Relaxed structures: Al6P2NAs3

In Al6P2NAs3, one Al atom in 18 (site 1 of 3) was replaced by Sn or Er. All runs used one cell of 36 atoms, in which the atoms and the lattice relaxed.

Sn substituting for Al (site 1 of 3) in Al6P2NAs3 (P31m), 1 in 18, relaxed in PBE:
{"group": "R3m", "cell": {"a": 11.494, "c": 19.096}, "sites": [["Al", "3a", 0, 0, 0.2465], ["Al", "3a", 0, 0, 0.5755], ["Al", "9b", 0.1901, 0.095, 0.0536], ["Al", "9b", 0.1912, 0.0956, 0.3816], ["Al", "9b", 0.1913, 0.0956, 0.7089], ["Al", "18c", 0.0001, 0.3336, 0.2234], ["As", "9b", 0.212, 0.106, 0.1829], ["As", "9b", 0.2123, 0.1061, 0.5126], ["As", "9b", 0.2203, 0.4405, 0.5041], ["N", "3a", 0, 0, 0.0293], ["N", "3a", 0, 0, 0.3491], ["N", "3a", 0, 0, 0.6782], ["P", "18c", 0.0028, 0.3353, 0.6812], ["Sn", "3a", 0, 0, 0.9065]]}

Er substituting for Al (site 1 of 3) in Al6P2NAs3 (P31m), 1 in 18, spin-polarized, relaxed in PBE:
{"group": "R3m", "cell": {"a": 11.435, "c": 19.297}, "sites": [["Al", "3a", 0, 0, 0.2482], ["Al", "3a", 0, 0, 0.5734], ["Al", "9b", 0.1901, 0.0951, 0.0595], ["Al", "9b", 0.192, 0.096, 0.7071], ["Al", "9b", 0.1924, 0.0962, 0.3813], ["Al", "18c", 0.0068, 0.3361, 0.5553], ["As", "9b", 0.2131, 0.1065, 0.186], ["As", "9b", 0.2141, 0.107, 0.5117], ["As", "9b", 0.2177, 0.1088, 0.8332], ["Er", "3a", 0, 0, 0.9169], ["N", "3a", 0, 0, 0.0356], ["N", "3a", 0, 0, 0.3496], ["N", "3a", 0, 0, 0.6752], ["P", "18c", 0.0058, 0.3377, 0.6795]]}
